Relaxed structures: Ti5NbN6

Films of Ti5NbN6 with (100) faces were cut to different thicknesses. Each has the bulk's composition, and bare surfaces. The in-plane lattice was held at the bulk's, and all atoms relaxed.

Ti5NbN6 (C2/m), relaxed in PBEsol (VASP):
{"group": "C2/m", "cell": {"a": 13.059, "b": 2.996, "c": 5.999, "beta": 103.3}, "sites": [["N", "4i", 0.0001, 0, 0.7406], ["N", "4i", 0.167, 0.5, 0.5831], ["N", "4i", 0.1696, 0.5, 0.0852], ["Nb", "2b", 0, 0.5, 0], ["Ti", "2d", 0, 0.5, 0.5], ["Ti", "4i", 0.1672, 0, 0.3353], ["Ti", "4i", 0.1676, 0, 0.8321]]}

The (100) surface of Ti5NbN6 (C2/m), 6.4 Å film, relaxed in PBEsol (VASP):
12
Lattice="2.9962 0 0 0 5.9988 0 0 0 17.31" pbc="T T F"
N 0 1.502 6.42
N 0 4.502 6.484
Ti 1.498 -0.001 6.665
Ti 1.498 3.005 6.665
Nb 0 1.502 8.655
N 1.498 3.059 8.655
Ti 0 4.502 8.655
N 1.498 5.944 8.655
Ti 1.498 -0.001 10.645
Ti 1.498 3.005 10.645
N 0 4.502 10.826
N 0 1.502 10.89

The (100) surface of Ti5NbN6 (C2/m), 12.7 Å film, relaxed in PBEsol (VASP):
24
Lattice="2.9962 0 0 0 5.9988 0 0 0 23.6646" pbc="T T F"
N 0 1.505 6.436
N 0 4.503 6.495
Ti 1.498 0 6.665
Ti 1.498 3.009 6.662
N 1.498 3.062 8.642
N 1.498 5.943 8.645
Nb 0 1.503 8.674
Ti 0 4.504 8.688
Ti 1.498 3.014 10.749
Ti 1.498 5.992 10.749
N 0 1.502 10.843
N 0 4.505 10.804
N 1.498 3.005 12.821
N 1.498 0.002 12.861
Ti 0 1.493 12.916
Ti 0 4.513 12.915
Ti 1.498 0.003 14.977
N 0 1.445 15.023
Nb 1.498 3.004 14.99
N 0 4.563 15.02
Ti 0 1.498 17.002
Ti 0 4.508 17
N 1.498 0.004 17.17
N 1.498 3.002 17.228

The (100) surface of Ti5NbN6 (C2/m), 19.1 Å film, relaxed in PBEsol (VASP):
36
Lattice="2.9962 0 0 0 5.9988 0 0 0 30.0193" pbc="T T F"
N 0 1.506 6.414
N 0 4.504 6.498
Ti 1.498 3.001 6.648
Ti 1.498 0.01 6.65
Nb 0 1.503 8.646
N 1.498 3.063 8.647
N 1.498 5.944 8.648
Ti 0 4.505 8.676
N 0 1.502 10.819
Ti 1.498 3.017 10.775
N 0 4.507 10.786
Ti 1.498 5.992 10.769
N 1.498 3.006 12.847
N 1.498 0.005 12.878
Ti 0 1.495 12.897
Ti 0 4.515 12.891
Ti 1.498 0.005 15.01
N 0 1.447 15.011
Nb 1.498 3.005 15.01
N 0 4.562 15.008
N 1.498 0.006 17.141
Ti 0 1.495 17.128
Ti 0 4.514 17.122
N 1.498 3.004 17.172
N 0 1.502 19.233
Ti 1.498 2.993 19.244
N 0 4.507 19.2
Ti 1.498 0.017 19.251
Ti 0 1.504 21.344
N 1.498 0.065 21.371
N 1.498 2.947 21.372
Nb 0 4.506 21.373
Ti 1.498 0.001 23.369
Ti 1.498 3.008 23.371
N 0 1.505 23.522
N 0 4.503 23.606
